Relaxed structures: Fe

The outermost plane of Fe on both faces of a (111) film of Fe was replaced by Co, Ni or Ru. The film has 9 atoms in its cell. They relaxed, at the in-plane lattice that an earlier step gave it.

A (111) film of Fe, about 7 Å thick, spin-polarized, relaxed in PBEsol (VASP):
9
Lattice="3.9424 0 0 -1.9712 3.4142 0 0 0 19.4381" pbc="T T F"
Fe 1.971 1.138 6.624
Fe 0 2.276 7.366
Fe 0 0 8.018
Fe 1.971 1.138 8.928
Fe 0 2.276 9.719
Fe 0 0 10.511
Fe 1.971 1.138 11.42
Fe 0 2.276 12.072
Fe 0 0 12.814

A (111) film of Fe, about 7 Å thick, with Co for the outermost Fe, spin-polarized, relaxed in PBEsol (VASP):
9
Lattice="3.9424 0 0 -1.9712 3.4142 0 0 0 19.2023" pbc="T T F"
Co 1.971 1.138 6.532
Fe 0 2.276 7.17
Fe 0 0 7.895
Fe 1.971 1.138 8.794
Fe 0 2.276 9.601
Fe 0 0 10.408
Fe 1.971 1.138 11.307
Fe 0 2.276 12.032
Co 0 0 12.67

A (111) film of Fe, about 7 Å thick, with Ni for the outermost Fe, spin-polarized, relaxed in PBEsol (VASP):
9
Lattice="3.9424 0 0 -1.9712 3.4142 0 0 0 19.2023" pbc="T T F"
Ni 1.971 1.138 6.495
Fe 0 2.276 7.138
Fe 0 0 7.921
Fe 1.971 1.138 8.792
Fe 0 2.276 9.601
Fe 0 0 10.411
Fe 1.971 1.138 11.281
Fe 0 2.276 12.064
Ni 0 0 12.707

A (111) film of Fe, about 7 Å thick, with Ru for the outermost Fe, spin-polarized, relaxed in PBEsol (VASP):
9
Lattice="3.9424 0 0 -1.9712 3.4142 0 0 0 19.2023" pbc="T T F"
Ru 1.971 1.138 6.426
Fe 0 2.276 7.176
Fe 0 0 7.923
Fe 1.971 1.138 8.803
Fe 0 2.276 9.601
Fe 0 0 10.399
Fe 1.971 1.138 11.279
Fe 0 2.276 12.026
Ru 0 0 12.777
